Relaxed structures: CdSe

Biaxial strain was applied to CdSe in the (001) plane. Positive strain is tensile. The atoms and the rest of the lattice relaxed, so that the only stress is the imposed one.

CdSe (F-43m), +2% biaxial strain in the (001) plane, relaxed in PBEsol (Quantum ESPRESSO):
{"group": "I-4m2", "cell": {"a": 4.392, "c": 5.91}, "sites": [["Cd", "2a", 0, 0, 0], ["Se", "2d", 0, 0.5, 0.75]]}

CdSe (F-43m), +2% biaxial strain in the (001) plane, other dimensions held, relaxed in PBEsol (Quantum ESPRESSO):
{"group": "I-4m2", "cell": {"a": 4.392, "c": 6.089}, "sites": [["Cd", "2a", 0, 0, 0], ["Se", "2d", 0, 0.5, 0.75]]}
